Relaxed structures: Ga7AlP2Sb6

In Ga7AlP2Sb6, one Ga atom in 21 (site 4 of 7) was replaced by Ge or Sn. All runs used one cell of 48 atoms, in which the atoms and the lattice relaxed.

Ga7AlP2Sb6 (Cm), relaxed in r2SCAN:
{"group": "Cm", "cell": {"a": 7.324, "b": 4.229, "c": 27.7, "beta": 95.06}, "sites": [["Al", "2a", 0.4948, 0, 0.4844], ["Ga", "2a", 0.0016, 0, 0.005], ["Ga", "2a", 0.1248, 0, 0.3744], ["Ga", "2a", 0.125, 0.5, 0.875], ["Ga", "2a", 0.2483, 0, 0.7449], ["Ga", "2a", 0.255, 0.5, 0.265], ["Ga", "2a", 0.3717, 0.5, 0.615], ["Ga", "2a", 0.3783, 0, 0.1348], ["P", "2a", 0.0962, 0, 0.2885], ["P", "2a", 0.4662, 0, 0.3987], ["Sb", "2a", 0.0931, 0.5, 0.7791], ["Sb", "2a", 0.2164, 0, 0.6493], ["Sb", "2a", 0.2229, 0.5, 0.1685], ["Sb", "2a", 0.3398, 0.5, 0.5195], ["Sb", "2a", 0.3463, 0, 0.0389], ["Sb", "2a", 0.4697, 0.5, 0.909]]}

Ga7AlP2Sb6 (Cm), relaxed in PBEsol:
{"group": "Cm", "cell": {"a": 7.296, "b": 4.212, "c": 27.626, "beta": 95.06}, "sites": [["Al", "2a", 0.0054, 0.5, 0.5161], ["Ga", "2a", 0.1216, 0.5, 0.865], ["Ga", "2a", 0.1284, 0, 0.3852], ["Ga", "2a", 0.2448, 0, 0.7346], ["Ga", "2a", 0.2517, 0.5, 0.2552], ["Ga", "2a", 0.375, 0, 0.1251], ["Ga", "2a", 0.3752, 0.5, 0.6255], ["Ga", "2a", 0.4983, 0.5, 0.9949], ["P", "2a", 0.034, 0.5, 0.6018], ["P", "2a", 0.4038, 0.5, 0.7115], ["Sb", "2a", 0.0303, 0, 0.0908], ["Sb", "2a", 0.1536, 0.5, 0.9609], ["Sb", "2a", 0.1603, 0, 0.4806], ["Sb", "2a", 0.277, 0, 0.8312], ["Sb", "2a", 0.2836, 0.5, 0.3508], ["Sb", "2a", 0.4069, 0, 0.2208]]}

Ge substituting for Ga (site 4 of 7) in Ga7AlP2Sb6 (Cm), 1 in 21, spin-polarized, relaxed in r2SCAN:
48
Lattice="-6.3668 3.6758 -0.0002 6.3669 3.6759 0.0003 -2.1235 -1.226 -27.4861" pbc="T T T"
Ga -0.001 2.45 -27.346
Ga 4.243 2.45 -27.338
Ga -4.246 2.45 -27.346
Sb -2.123 1.227 -26.417
Sb 2.119 1.223 -26.416
Sb 0.001 4.899 -26.417
Ga -2.124 1.23 -23.77
Ga 2.116 1.222 -23.769
Ga 0.004 4.898 -23.769
Sb -0.009 -0.005 -22.848
Sb -2.124 3.684 -22.848
Sb 2.129 3.671 -22.848
Ga 0.007 0.004 -20.186
Ga -2.123 3.665 -20.186
Ga 2.113 3.68 -20.186
P -4.245 2.45 -19.566
P -0.001 2.45 -19.566
P 4.244 2.45 -19.508
Ga -4.245 2.45 -17.209
Ga -0.001 2.45 -17.209
Ge 4.244 2.45 -17.111
P 2.036 1.176 -16.542
P -2.123 1.323 -16.542
P 0.085 4.852 -16.542
Al -2.122 1.238 -14.178
Al 2.111 1.219 -14.178
Al 0.011 4.895 -14.178
Sb -0.009 -0.005 -13.227
Sb -2.122 3.685 -13.227
Sb 2.13 3.671 -13.227
Ga -0.004 -0.002 -10.583
Ga -2.123 3.679 -10.584
Ga 2.125 3.674 -10.584
Sb -4.245 2.45 -9.658
Sb -0.001 2.45 -9.658
Sb 4.244 2.45 -9.648
Ga -4.245 2.45 -7.013
Ga 0 2.451 -7.013
Ga 4.244 2.45 -7.005
Sb -2.122 1.226 -6.08
Sb 2.12 1.224 -6.08
Sb 0.001 4.901 -6.08
Ga -2.121 1.226 -3.434
Ga 2.121 1.224 -3.434
Ga 0.001 4.902 -3.434
Sb 0 0 -2.501
Sb -2.122 3.676 -2.507
Sb 2.123 3.676 -2.506

Ge substituting for Ga (site 4 of 7) in Ga7AlP2Sb6 (Cm), 1 in 21, spin-polarized, relaxed in PBEsol:
48
Lattice="-6.3429 3.6617 -0.0003 6.3432 3.6623 0.0006 -2.1166 -1.222 -27.3894" pbc="T T T"
Ga -4.231 2.44 -27.243
Ga -0.002 2.44 -27.242
Ga 4.227 2.44 -27.232
Sb -2.116 1.223 -26.311
Sb 2.11 1.218 -26.31
Sb 0.001 4.88 -26.311
Ga -2.117 1.226 -23.672
Ga 2.106 1.216 -23.671
Ga 0.004 4.878 -23.672
Sb -0.011 -0.006 -22.75
Sb -2.117 3.67 -22.751
Sb 2.121 3.656 -22.751
Ga 0.004 0.002 -20.094
Ga -2.116 3.654 -20.094
Ga 2.107 3.665 -20.094
P -4.23 2.44 -19.501
P -0.002 2.441 -19.5
P 4.227 2.441 -19.442
Ga -4.23 2.44 -17.146
Ga -0.002 2.441 -17.146
Ge 4.227 2.44 -17.044
P 2.039 1.177 -16.507
P -2.115 1.304 -16.508
P 0.072 4.84 -16.508
Al -2.115 1.23 -14.149
Al 2.105 1.215 -14.149
Al 0.008 4.877 -14.149
Sb -0.008 -0.004 -13.191
Sb -2.115 3.67 -13.192
Sb 2.121 3.658 -13.192
Ga -0.004 -0.002 -10.56
Ga -2.115 3.665 -10.561
Ga 2.117 3.66 -10.561
Sb -4.229 2.441 -9.63
Sb -0.001 2.441 -9.629
Sb 4.228 2.441 -9.619
Ga -4.229 2.441 -6.996
Ga 0 2.441 -6.996
Ga 4.228 2.441 -6.987
Sb -2.114 1.222 -6.058
Sb 2.112 1.22 -6.057
Sb 0.001 4.882 -6.057
Ga -2.113 1.221 -3.421
Ga 2.113 1.22 -3.421
Ga 0.001 4.884 -3.421
Sb 0 0 -2.484
Sb -2.114 3.663 -2.491
Sb 2.115 3.662 -2.49

Sn substituting for Ga (site 4 of 7) in Ga7AlP2Sb6 (Cm), 1 in 21, spin-polarized, relaxed in r2SCAN:
48
Lattice="-6.384 3.6857 -0.0001 6.384 3.6858 0.0003 -2.129 -1.2292 -27.5379" pbc="T T T"
Ga -4.257 2.457 -27.409
Ga 0 2.456 -27.409
Ga 4.255 2.456 -27.408
Sb -2.129 1.228 -26.489
Sb 2.127 1.228 -26.487
Sb -0.001 4.914 -26.489
Ga -2.129 1.229 -23.841
Ga 2.126 1.228 -23.84
Ga 0 4.913 -23.841
Sb -0.002 -0.001 -22.924
Sb -2.129 3.686 -22.925
Sb 2.128 3.685 -22.924
Ga 0.013 0.008 -20.265
Ga -2.129 3.669 -20.265
Ga 2.113 3.694 -20.265
P -4.257 2.457 -19.614
P -0.001 2.457 -19.613
P 4.255 2.457 -19.644
Ga -4.257 2.457 -17.249
Ga -0.001 2.457 -17.249
Sn 4.255 2.457 -17.072
P 1.936 1.118 -16.529
P -2.128 1.449 -16.53
P 0.191 4.804 -16.53
Al 2.093 1.209 -14.166
Al -2.128 1.268 -14.166
Al 0.034 4.894 -14.166
Sb -0.025 -0.014 -13.225
Sb -2.128 3.714 -13.225
Sb 2.153 3.672 -13.225
Ga -0.011 -0.006 -10.577
Ga -2.128 3.697 -10.578
Ga 2.138 3.68 -10.577
Sb -4.257 2.457 -9.668
Sb 0 2.457 -9.668
Sb 4.255 2.457 -9.636
Ga -4.256 2.457 -7.019
Ga 0 2.457 -7.019
Ga 4.256 2.457 -6.994
Sb -2.129 1.232 -6.089
Sb 2.124 1.226 -6.089
Sb 0.003 4.912 -6.089
Ga -2.128 1.231 -3.441
Ga 2.126 1.227 -3.441
Ga 0.002 4.913 -3.441
Sb -0.001 -0.001 -2.519
Sb -2.128 3.687 -2.519
Sb 2.129 3.685 -2.519

Sn substituting for Ga (site 4 of 7) in Ga7AlP2Sb6 (Cm), 1 in 21, spin-polarized, relaxed in PBEsol:
48
Lattice="-6.357 3.67 -0.0005 6.3571 3.6703 0.001 -2.1225 -1.2254 -27.4472" pbc="T T T"
Ga -4.241 2.446 -27.316
Ga -0.002 2.445 -27.315
Ga 4.234 2.445 -27.313
Sb -2.122 1.222 -26.395
Sb 2.115 1.221 -26.392
Sb -0.003 4.891 -26.394
Ga -2.122 1.223 -23.757
Ga 2.114 1.221 -23.754
Ga -0.002 4.891 -23.756
Sb -0.006 -0.003 -22.839
Sb -2.122 3.67 -22.84
Sb 2.118 3.667 -22.839
Ga 0.01 0.006 -20.188
Ga -2.121 3.655 -20.188
Ga 2.105 3.676 -20.188
P -4.239 2.446 -19.559
P -0.001 2.446 -19.559
P 4.237 2.446 -19.58
Ga -4.24 2.445 -17.202
Ga -0.002 2.446 -17.202
Sn 4.236 2.445 -17.009
P 1.928 1.113 -16.485
P -2.121 1.44 -16.487
P 0.187 4.784 -16.486
Al 2.085 1.204 -14.127
Al -2.121 1.26 -14.128
Al 0.031 4.874 -14.127
Sb -0.026 -0.015 -13.185
Sb -2.121 3.697 -13.185
Sb 2.142 3.655 -13.185
Ga -0.013 -0.007 -10.547
Ga -2.12 3.682 -10.547
Ga 2.129 3.663 -10.547
Sb -4.24 2.446 -9.639
Sb -0.002 2.446 -9.639
Sb 4.236 2.446 -9.602
Ga -4.239 2.446 -6.999
Ga -0.001 2.446 -6.999
Ga 4.237 2.446 -6.97
Sb -2.12 1.228 -6.067
Sb 2.114 1.22 -6.066
Sb 0.003 4.89 -6.066
Ga -2.119 1.226 -3.429
Ga 2.116 1.222 -3.428
Ga 0.002 4.892 -3.428
Sb -0.002 -0.001 -2.505
Sb -2.119 3.672 -2.507
Sb 2.12 3.669 -2.506
